Relaxed structures: Ti5Se4

One point defect at a time was put into Ti5Se4: Ti interstitial; Se interstitial; C interstitial. The perfect cell has 27 atoms. Its lattice was held, and the atoms relaxed.

Ti5Se4 (I4/m), relaxed in PBE:
{"group": "I4/m", "cell": {"a": 9.729, "c": 3.487}, "sites": [["Se", "8h", 0.0573, 0.2722, 0], ["Ti", "2a", 0, 0, 0], ["Ti", "8h", 0.1284, 0.8065, 0.5]]}

A neutral Ti interstitial in Ti5Se4 (I4/m), 27-atom cell, relaxed in r2SCAN:
28
Lattice="4.8399 -4.8399 -5.2444 4.8399 -4.8399 5.2444 -4.8399 -4.8399 -5.2444" pbc="T T T"
Se 2.654 -10.243 -7.012
Ti 0.002 -9.677 -7.003
Se 0.57 -7.062 -7.006
Ti 1.897 -8.442 -5.267
Ti -1.278 -7.83 -5.267
Se 4.205 -7.322 -5.267
Se -2.203 -5.396 -5.267
Ti 3.608 -12.636 -3.483
Se 2.654 -10.243 -3.523
Ti 0.002 -9.677 -3.532
Se 0.57 -7.062 -3.529
Ti 6.086 -6.737 -3.546
Ti 2.942 -6.049 -3.517
Ti -2.947 -3.626 -3.497
Ti 7.782 -10.889 -1.773
Ti 1.893 -8.466 -1.793
Ti -1.232 -7.796 -1.807
Se 4.271 -7.459 -1.788
Se 2.208 -4.284 -1.829
Ti 1.247 -1.897 -1.744
Ti 0.002 -9.669 -0.023
Se 7.057 -9.078 -0.023
Se 0.612 -7.129 -0.023
Ti 6.062 -6.703 -0.023
Ti 2.964 -6.065 -0.023
Ti 0.535 -4.594 -0.023
Se 4.271 -7.459 1.743
Se 2.208 -4.284 1.784

A neutral Ti interstitial in Ti5Se4 (I4/m), 27-atom cell, relaxed in PBE:
28
Lattice="4.8643 -4.8643 -5.2309 4.8643 -4.8643 5.2309 -4.8643 -4.8643 -5.2309" pbc="T T T"
Se 2.68 -10.287 -6.996
Ti 0.002 -9.728 -6.981
Se 0.566 -7.091 -6.986
Ti 1.911 -8.483 -5.254
Ti -1.282 -7.875 -5.254
Se 4.23 -7.354 -5.254
Se -2.21 -5.423 -5.254
Ti 3.627 -12.698 -3.482
Se 2.68 -10.287 -3.512
Ti 0.002 -9.728 -3.527
Se 0.566 -7.091 -3.521
Ti 6.114 -6.767 -3.529
Ti 2.955 -6.084 -3.501
Ti -2.962 -3.64 -3.487
Ti 7.819 -10.948 -1.775
Ti 1.903 -8.504 -1.789
Ti -1.237 -7.834 -1.794
Se 4.3 -7.507 -1.781
Se 2.211 -4.307 -1.828
Ti 1.25 -1.903 -1.748
Ti 0.002 -9.715 -0.023
Se 7.085 -9.135 -0.023
Se 0.612 -7.16 -0.023
Ti 6.103 -6.736 -0.023
Ti 2.979 -6.103 -0.023
Ti 0.518 -4.618 -0.023
Se 4.3 -7.507 1.735
Se 2.211 -4.307 1.783

A neutral Se interstitial in Ti5Se4 (I4/m), 27-atom cell, relaxed in r2SCAN:
28
Lattice="4.8399 -4.8399 -5.2444 4.8399 -4.8399 5.2444 -4.8399 -4.8399 -5.2444" pbc="T T T"
Se 2.458 -10.402 -6.953
Se 0.566 -7.072 -7.013
Se 4.838 -10.417 -5.244
Ti 1.797 -8.533 -5.244
Ti -1.248 -7.832 -5.244
Se 4.193 -7.46 -5.244
Se -2.147 -5.496 -5.244
Ti 3.789 -12.558 -3.706
Ti 6.012 -6.745 -3.566
Se 2.458 -10.402 -3.536
Se 0.566 -7.072 -3.475
Ti 2.943 -6.082 -3.482
Ti -2.837 -3.765 -3.252
Ti 2.003 -8.605 -1.992
Se 2.302 -4.18 -1.857
Ti 7.783 -10.922 -1.762
Se 4.26 -7.496 -1.771
Ti 4.8 -4.877 -1.751
Ti 1.172 -1.905 -1.679
Ti -1.051 -7.718 -1.538
Se 7.069 -9.145 0
Se 1.143 -7.652 0
Ti 5.981 -6.836 0
Ti 2.935 -5.973 0
Ti 0.005 -0.103 0
Se 4.26 -7.496 1.771
Ti 4.8 -4.877 1.751
Se 2.302 -4.18 1.857

A neutral Se interstitial in Ti5Se4 (I4/m), 27-atom cell, relaxed in PBE:
28
Lattice="4.8643 -4.8643 -5.2309 4.8643 -4.8643 5.2309 -4.8643 -4.8643 -5.2309" pbc="T T T"
Se 0.561 -7.099 -6.989
Se 2.487 -10.433 -6.929
Se 4.849 -10.446 -5.231
Ti 1.819 -8.555 -5.231
Ti -1.259 -7.879 -5.231
Se 4.247 -7.514 -5.231
Se -2.156 -5.511 -5.231
Ti 3.783 -12.624 -3.665
Se 2.487 -10.433 -3.533
Se 0.561 -7.099 -3.473
Ti 6.064 -6.779 -3.538
Ti 2.966 -6.123 -3.488
Ti -2.857 -3.772 -3.245
Ti 2.007 -8.636 -1.986
Se 4.288 -7.54 -1.765
Se 2.298 -4.229 -1.85
Ti 7.83 -10.988 -1.743
Ti 4.826 -4.901 -1.743
Ti 1.2 -1.915 -1.693
Ti -1.081 -7.76 -1.566
Se 7.104 -9.19 0
Se 1.113 -7.686 0
Ti 6.025 -6.864 0
Ti 2.943 -6.032 0
Ti 0.005 -0.113 0
Ti 4.826 -4.901 1.743
Se 4.288 -7.54 1.765
Se 2.298 -4.229 1.85

A neutral C interstitial in Ti5Se4 (I4/m), 27-atom cell, relaxed in r2SCAN:
28
Lattice="4.8399 -4.8399 -5.2444 4.8399 -4.8399 5.2444 -4.8399 -4.8399 -5.2444" pbc="T T T"
Se 2.626 -10.221 -7.032
Ti 0.059 -9.698 -7.037
Se 0.622 -7.072 -6.991
Ti 1.879 -8.493 -5.222
Ti -1.159 -7.814 -5.222
Se 4.269 -7.619 -5.222
Se -2.187 -5.48 -5.222
Ti 4.822 -5.124 -5.222
Ti 3.751 -12.577 -3.664
Ti -3.015 -3.507 -3.659
Se 0.622 -7.072 -3.452
Ti 6.1 -6.773 -3.452
Se 2.626 -10.221 -3.412
Ti 0.059 -9.698 -3.406
Ti 3.003 -6.112 -3.443
Ti 7.843 -10.952 -1.756
Se 2.37 -4.208 -1.798
Se 4.331 -7.495 -1.709
Ti 1.26 -1.933 -1.747
Ti 1.825 -8.347 -1.54
Ti -1.089 -7.737 -1.535
Se 7.05 -9.195 0.023
C 0.348 -8.056 0.023
Ti 6.176 -6.741 0.023
Se 0.57 -6.186 0.023
Ti 3.097 -6.035 0.023
Se 4.331 -7.495 1.755
Se 2.37 -4.208 1.843

A neutral C interstitial in Ti5Se4 (I4/m), 27-atom cell, relaxed in PBE:
28
Lattice="4.8643 -4.8643 -5.2309 4.8643 -4.8643 5.2309 -4.8643 -4.8643 -5.2309" pbc="T T T"
Se 2.65 -10.257 -7.012
Ti 0.059 -9.745 -7.009
Se 0.613 -7.097 -6.967
Ti 1.895 -8.518 -5.208
Ti -1.176 -7.854 -5.208
Se 4.312 -7.668 -5.208
Se -2.193 -5.499 -5.208
Ti 4.85 -5.149 -5.208
Ti 3.773 -12.645 -3.643
Ti -3.033 -3.531 -3.636
Se 2.65 -10.257 -3.404
Ti 0.059 -9.745 -3.407
Se 0.613 -7.097 -3.449
Ti 6.142 -6.807 -3.435
Ti 3.023 -6.154 -3.443
Se 2.368 -4.246 -1.796
Ti 1.277 -1.943 -1.751
Ti 7.887 -11.018 -1.743
Se 4.354 -7.539 -1.7
Ti 1.831 -8.395 -1.549
Ti -1.091 -7.781 -1.542
Se 7.085 -9.238 0.023
C 0.354 -8.098 0.023
Ti 6.201 -6.763 0.023
Se 0.556 -6.212 0.023
Ti 3.102 -6.065 0.023
Se 4.354 -7.539 1.745
Se 2.368 -4.246 1.842
